Computed properties of In8Bi4Se3S (C222)

In8Bi4Se3S was modelled from In2BiSe (I41/amd) by replacing 25% of the Se by S in an ordered pattern.

How was it computed?
r2SCAN: meta-GGA DFT, gave the structure
HSE06: hybrid DFT, relaxed for itself
PBEsol: plane-wave DFT, relaxed for itself

Computing times, on virtual CPUs of a shared AMD EPYC server
Method | k-points | One run
r2SCAN | 5×5×4 | 2.3 min on 2 CPUs
PBEsol | 5×5×4 | 2.7 min on 1 CPU
r2SCAN+rVV10 | 5×5×4 | 3 min on 6 CPUs
HSE06 | 5×5×4 | 1.9 min on 12 CPUs
HISS | 5×5×4 | 2 min on 12 CPUs
One run is the wall time to compute the 16-atom cell from scratch, at fixed geometry with those k-points, plus any analysis of its bands, orbitals and charges, which differs between methods.

A machine-learned potential finds that this structure, once disturbed, distorts and gains at least 7 meV per atom. The formation energy's elemental references include the S8 molecule. HSE06 tends to make a metal's bands too wide and its moments too large, so a GGA is often nearer to measurement. The density of states is a broadened average over interpolated bands, and can be 20% or more from the value at the Fermi level itself.

Where are the atoms?
The crystal is orthorhombic (C222). Its primitive cell in fractional coordinates:
a, b, c = 7.359, 7.359, 8.605 Å; α, β, γ = 90°, 90°, 71.3°
S 0 0 0
Se 0.5 0.5 0.5
Se 0 0.5 0.7508
Se 0.5 0 0.2492
In 0.2312 0.2312 0
In 0.7362 0.7362 0.5
In 0.7648 0.2595 0.7536
In 0.2595 0.7648 0.2464
In 0.2352 0.7405 0.7536
In 0.7405 0.2352 0.2464
In 0.7688 0.7688 0
In 0.2638 0.2638 0.5
Bi 0.5 0 0.7516
Bi 0 0.5 0.2484
Bi 0.5 0.5 0
Bi 0 0 0.5

What is known of its stability?
At 0 K, PBEsol finds it unstable, with imaginary vibration at the zone centre (down to 43i cm⁻¹).

What does the calculation predict?
Method | Formation energy (eV/atom) | Volume per atom (Å³) | Density of states within 0.4 eV of E_F (states/eV per atom)
r2SCAN | −0.291 | 27.59 | 0.30
HSE06 | −0.231 | 27.44 | 0.27
PBEsol | −0.207 | 26.87 | 0.33

It has no band gap in r2SCAN, and the states at the Fermi level are mainly Bi p, In s and In p. It has none in HSE06 or HISS either.